Trigonal Zr3C2N from first principles

This crystal was modelled from ZrN (P63/mmc) by replacing 66.7% of the N by C in an ordered pattern, then rearranging the C and N atoms into a pattern of space group P-31m.

Method
We optimised the atoms and lattice with plane-wave PBEsol, keeping the symmetry. For comparison we relaxed it with the machine-learned potential PET-OMat-S.

Computing times, on virtual CPUs of a shared Intel Xeon (Granite Rapids) server
Method | k-points | One run
PBEsol | 6×7×7 | 51 s on 1 CPU
r2SCAN+D3(BJ)-ATM | 6×7×7 | 34 s on 1 CPU
PET-OMat-S | n/a | under 1 s on 1 CPU
One run is the wall time to compute the 12-atom cell from scratch, at fixed geometry with those k-points, plus any analysis of its bands, orbitals and charges, which differs between methods.

The density of states is a broadened average over interpolated bands, and can be 20% or more from the value at the Fermi level itself. The formation energy's elemental references include diamond-cubic C.

Structure
The crystal is trigonal (P-31m). Its primitive cell in POSCAR format:
Zr3C2N
1.0
0 0 -5.4495
4.8664 2.8096 0
4.8664 -2.8096 0
C N Zr
4 2 6
Direct
0 0 0
0 0.3333 0.3333
0 0.6667 0.6667
0.5 0 0
0.5 0.3333 0.3333
0.5 0.6667 0.6667
0.7512 0.3382 0.6618
0.7512 0.6618 0
0.7512 0 0.3382
0.2488 0.3382 0
0.2488 0.6618 0.3382
0.2488 0 0.6618

Properties
Method | Formation energy (eV/atom) | Volume per atom (Å³) | Bulk modulus (GPa) | Density of states within 0.4 eV of E_F (states/eV per atom)
PBEsol | −1.117 | 12.42 | n/a | 0.32
PET-OMat-S | −1.077 | 12.77 | 221 | n/a

It has no band gap in PBEsol, and the states at the Fermi level are mainly Zr d and C p.

Stability
At 0 K, PET-OMat-S finds no imaginary vibration in a supercell of 24 atoms. In PBEsol another ordering, of space group P63/mcm, lies 28 meV/atom lower.